Relaxed structures: TiAl

Films of TiAl with (110) faces were cut to different thicknesses. Each has the bulk's composition, and bare surfaces. Indices refer to the conventional cell of the ordered crystal (P4/mmm). On the cubic axes of the simpler crystal in which Al and Ti aren't told apart, (110) is of the type {100}. The in-plane lattice was held at the bulk's, and all atoms relaxed.

The (110) surface of TiAl (P4/mmm), 6.0 Å film, relaxed in PBE (Quantum ESPRESSO):
6
Lattice="4.0761 0 0 0 3.9882 0 0 0 16.9881" pbc="T T F"
Al 0 1.994 6.521
Ti 2.038 0 6.552
Al 0 0 8.494
Ti 2.038 1.994 8.494
Ti 2.038 0 10.436
Al 0 1.994 10.467

The (110) surface of TiAl (P4/mmm), 10.0 Å film, relaxed in PBE (Quantum ESPRESSO):
10
Lattice="4.0761 0 0 0 3.9882 0 0 0 20.9763" pbc="T T F"
Al 0 1.994 6.533
Ti 2.038 0 6.562
Al 0 0 8.46
Ti 2.038 1.994 8.524
Ti 2.038 0 10.488
Al 0 1.994 10.488
Al 0 0 12.516
Ti 2.038 1.994 12.452
Ti 2.038 0 14.414
Al 0 1.994 14.443

The (110) surface of TiAl (P4/mmm), 17.9 Å film, relaxed in PBE (Quantum ESPRESSO):
18
Lattice="4.0761 0 0 0 3.9882 0 0 0 28.9525" pbc="T T F"
Ti 2.038 0 6.55
Al 0 1.994 6.522
Al 0 0 8.459
Ti 2.038 1.994 8.51
Ti 2.038 0 10.491
Al 0 1.994 10.492
Al 0 0 12.487
Ti 2.038 1.994 12.471
Ti 2.038 0 14.476
Al 0 1.994 14.476
Al 0 0 16.465
Ti 2.038 1.994 16.482
Ti 2.038 0 18.461
Al 0 1.994 18.461
Ti 2.038 1.994 20.442
Al 0 0 20.493
Ti 2.038 0 22.403
Al 0 1.994 22.431
